Magnetic moments of Zr6RhCo6In16 (Fm-3m)

The starting structure is that of Ti6Rh7Ga16 (Fm-3m), with the Rh on one of its sites replaced by Co, Ga replaced by In, and Ti replaced by Zr.

Method
VASP relaxed the atoms and the lattice in PBE, with PBE PAW potentials (Co, Zr_sv, Rh_pv, In_d), a 520 eV cutoff, Gaussian smearing of 0.1 eV and 4×4×4 k-points along the computed cell's own vectors. The spins are collinear and spin–orbit coupling is left out, so no moment has an orbital part. An atom's moment is the part within a sphere round it, so the atoms' moments needn't add up to the cell's. In a test, a search of spin orders like the one below ended with antiparallel spins for three in four known antiferromagnets, and with parallel ones for seven in eight ferromagnets.

Computing times, on virtual CPUs of a shared server
Method | k-points | Work | Runs | Total CPU time
PBE (VASP) | 4×4×4 | 1 cell of 29 atoms, relaxed | 4 | 9.7 h
A total includes any relaxation, mostly from another method's geometry, and further runs for band edges, spin states, other properties or references, whose cells and meshes can differ.

The PBE formation energy is against the pure elements, each relaxed by the same method, and has no fitted corrections. In a test on known compounds, such values lay typically 0.05 eV per atom from measured enthalpies, and over 0.18 in one case of ten. It doesn't show whether the crystal is stable against other compounds.

Results
Property | Method and value
Net spin moment of the 29-atom cell | PBE gives 0.00 μB
Formation energy | PBE gives −0.098 eV/atom
Volume | PBE gives 19.29 Å³ per atom

In PBE the state given has no atom with a moment of 0.1 μB or more, and no gap or one of under 0.1 eV. Its spins started with sizes of 2.5 μB on Co. The crystal was first relaxed from a start with parallel spins, and two other patterns of signs were then tried at that geometry. The first state is the one given. The nearest other had no atom with a moment of 0.1 μB or more, with a net moment of 0.00 μB for this cell, and lay within 1 meV per atom of Co of it, above or below. So small a difference leaves the true order open. The relaxation kept the symmetry of the atoms and their starting spins. Any distortions of under 0.02 Å were then averaged out.

Structure
The crystal is cubic, Fm-3m (No. 225), with a = 13.080 Å. These and the sites are of the conventional cell, and the computed one has 29 atoms.

Element | Site | Position | Spin moment in PBE (μB)
Co | 24d | 0, 1/4, 1/4 | 0.00
Zr | 24e | 0, 0, 0.3077 | 0.00
Rh | 4a | 0, 0, 0 | 0.00
In | 32f | 0.1212, 0.1212, 0.1212 | 0.00
In | 32f | 0.1557, 0.1557, 0.3443 | 0.00